Bi2FeAlO6 (C2/m)

The starting structure is that of BiFeO3 (R-3m), with 1/2 of the Fe replaced by Al in one ordered arrangement.

The geometry is from PBEsol (VASP, 520 eV cutoff) under symmetry constraints. Single-point runs followed with PBE+U (GPAW; U = 4.0 eV on Fe 3d).

Computing times, on virtual CPUs of a shared server
Method | k-points | One run
PBEsol (VASP) | 8×8×4 | not given
PBE+U (GPAW) | 8×8×4 | 2.7 min on 6 CPUs
LAK (VASP) | 8×8×4 | not given
One run is the wall time to compute the 10-atom cell from scratch, at fixed geometry with those k-points, plus any analysis of its bands, orbitals and charges, which differs between methods.

A machine-learned potential finds that this structure, once disturbed, distorts and gains at least 91 meV per atom. PBEsol often misses the gap of magnetic compounds like this one. The spins were started parallel, and another order may lie lower.

Property | PBEsol | PBE+U
Formation energy (eV/atom) | −1.667 | n/a
Spin moment per atom (μB) | 0.25 | 0.50
Volume per atom (Å³) | 11.03 | n/a

It has no band gap in PBEsol, and the states at the Fermi level are mainly Fe d. With 11×11×6 k-points in place of 8×8×4, PBEsol gives a spin moment per atom of 0.21 μB. The machine-learned potential MACE-MPA-0 disagrees on the volume per atom, giving 12.15 Å³.

At 0 K, the machine-learned potential MACE-MPA-0 finds it unstable, with imaginary vibration at the zone centre (down to 183i cm⁻¹).

The crystal is monoclinic (C2/m). Its primitive cell in JSON:
{"lattice_angstrom": [[2.7363, -2.6535, 0.022], [2.7363, 2.6535, 0.022], [-0.0156, 0.0, 7.5985]], "species": ["O", "O", "O", "O", "O", "O", "Al", "Fe", "Bi", "Bi"], "fractional": [[0.5, 0.0, 0.5], [0.0, 0.5, 0.5], [0.4761, 0.4761, 0.7466], [0.5, 0.0, 0.0], [0.0, 0.5, 0.0], [0.5239, 0.5239, 0.2534], [0.5, 0.5, 0.5], [0.5, 0.5, 0.0], [0.064, 0.064, 0.7494], [0.936, 0.936, 0.2506]]}